Relaxed structures: AlGaO3

The amount of Si in AlGaO3 was varied, by putting it in place of one Al atom in cells of 40 and 20 atoms. In each cell the atoms and the lattice relaxed.

AlGaO3 (R3c), relaxed in PW91 (SIESTA):
{"group": "R3c", "cell": {"a": 4.958, "c": 13.297}, "sites": [["Al", "6a", 0, 0, 0.3507], ["Ga", "6a", 0, 0, 0.1387], ["O", "18b", 0.0411, 0.3527, 0.4202]]}

Si substituting for Al in AlGaO3 (R3c), 12.5% Si, relaxed in r2SCAN (our DFT code):
{"group": "R3", "cell": {"a": 9.785, "c": 13.183}, "sites": [["Al", "3a", 0, 0, 0.8504], ["Al", "9b", 0.0016, 0.4994, 0.8521], ["Al", "9b", 0.0019, 0.5004, 0.3506], ["Ga", "3a", 0, 0, 0.1339], ["Ga", "3a", 0, 0, 0.6415], ["Ga", "9b", 0.0008, 0.4996, 0.141], ["Ga", "9b", 0.0026, 0.5028, 0.6407], ["O", "9b", 0.0081, 0.1863, 0.5867], ["O", "9b", 0.0085, 0.1512, 0.2567], ["O", "9b", 0.0091, 0.6883, 0.5846], ["O", "9b", 0.0092, 0.8525, 0.7529], ["O", "9b", 0.0096, 0.321, 0.0886], ["O", "9b", 0.0114, 0.8196, 0.0863], ["O", "9b", 0.1642, 0.1485, 0.4151], ["O", "9b", 0.1763, 0.0204, 0.9205], ["Si", "3a", 0, 0, 0.3473]]}

Si substituting for Al in AlGaO3 (R3c), 12.5% Si, relaxed in LDA (our DFT code):
{"group": "R3", "cell": {"a": 9.718, "c": 13.066}, "sites": [["Al", "3a", 0, 0, 0.8503], ["Al", "9b", 0.0012, 0.4994, 0.8518], ["Al", "9b", 0.0018, 0.5004, 0.3506], ["Ga", "3a", 0, 0, 0.1335], ["Ga", "3a", 0, 0, 0.6411], ["Ga", "9b", 0.0007, 0.4995, 0.1406], ["Ga", "9b", 0.0027, 0.5027, 0.6401], ["O", "9b", 0.0084, 0.1866, 0.5868], ["O", "9b", 0.0088, 0.1511, 0.2567], ["O", "9b", 0.0094, 0.8528, 0.7531], ["O", "9b", 0.0094, 0.6885, 0.5849], ["O", "9b", 0.0098, 0.3208, 0.0885], ["O", "9b", 0.0113, 0.8196, 0.0865], ["O", "9b", 0.165, 0.1485, 0.4157], ["O", "9b", 0.1765, 0.0208, 0.9206], ["Si", "3a", 0, 0, 0.3472]]}

Si substituting for Al in AlGaO3 (R3c), 12.5% Si, relaxed in PW91 (SIESTA):
{"group": "R3", "cell": {"a": 9.956, "c": 13.301}, "sites": [["Al", "3a", 0, 0, 0.8505], ["Al", "9b", 0.0014, 0.4993, 0.8521], ["Al", "9b", 0.0021, 0.5004, 0.3508], ["Ga", "3a", 0, 0, 0.1301], ["Ga", "3a", 0, 0, 0.6385], ["Ga", "9b", 0.0006, 0.4993, 0.1381], ["Ga", "9b", 0.0028, 0.5031, 0.6377], ["O", "9b", 0.0078, 0.1877, 0.5878], ["O", "9b", 0.0089, 0.319, 0.0897], ["O", "9b", 0.009, 0.6899, 0.5854], ["O", "9b", 0.0096, 0.1515, 0.2573], ["O", "9b", 0.011, 0.854, 0.7539], ["O", "9b", 0.0112, 0.8179, 0.0869], ["O", "9b", 0.1646, 0.1473, 0.4164], ["O", "9b", 0.1759, 0.0219, 0.9216], ["Si", "3a", 0, 0, 0.3473]]}
